Crystal record: Zr4ZnIn (C2/m)

The starting structure is a calculated one from the Alexandria database (agm005874125).

The geometry is from r2SCAN (our DFT code, 500 eV cutoff) under symmetry constraints. Single-point runs followed with the hybrid HSE06 (our DFT code). Values from PBEsol (our DFT code) and the machine-learned potential MACE-MPA-0 follow a separate relaxation.

Computing times, on virtual CPUs of a shared AMD EPYC server
Method | k-points | One run
r2SCAN (our DFT code) | 10×10×6 | 1.9 min on 1 CPU
r2SCAN (VASP) | 10×10×6 | not given
PBEsol (our DFT code) | 10×10×6 | 62 s on 1 CPU
r2SCAN+SOC (our DFT code) | 10×10×6 | 73 s on 4 CPUs
HSE06 (our DFT code) | 10×10×6 | 3.1 min on 8 CPUs
MACE-MPA-0 | n/a | under 1 s on 1 CPU
One run is the wall time to compute the 6-atom cell from scratch, at fixed geometry with those k-points, plus any analysis of its bands, orbitals and charges, which differs between methods.

HSE06 tends to make a metal's bands too wide and its moments too large, so a GGA is often nearer to measurement. The density of states is a broadened average over interpolated bands, and can be 20% or more from the value at the Fermi level itself.

The crystal is monoclinic (C2/m). Its primitive cell in fractional coordinates:
a, b, c = 5.668, 5.668, 6.638 Å; α, β, γ = 106.91°, 106.91°, 39.35°
Zn 0 0 0
Zr 0.3366 0.3366 0.6795
Zr 0.6634 0.6634 0.3205
Zr 0.343 0.343 0.1587
Zr 0.657 0.657 0.8413
In 0 0 0.5

Property | r2SCAN | HSE06 | PBEsol | MACE-MPA-0
Formation energy (eV/atom) | −0.229 | n/a | −0.211 | −0.191
Volume per atom (Å³) | 21.43 | n/a | 20.60 | 21.53
Bulk modulus (GPa) | n/a | n/a | 103 | 105
Density of states at E_F (states/eV per atom) | 0.82 | 0.63 | 0.91 | n/a
Shear modulus (GPa) | n/a | n/a | 43 | 39
Debye temperature from elasticity (K) | n/a | n/a | 293 | 284
Highest phonon at Γ (cm⁻¹) | n/a | n/a | 206 | 164

It has no band gap in r2SCAN, and the states at the Fermi level are mainly Zr d. It has none in HSE06 either.

At 0 K, PBEsol finds no imaginary vibration at the zone centre.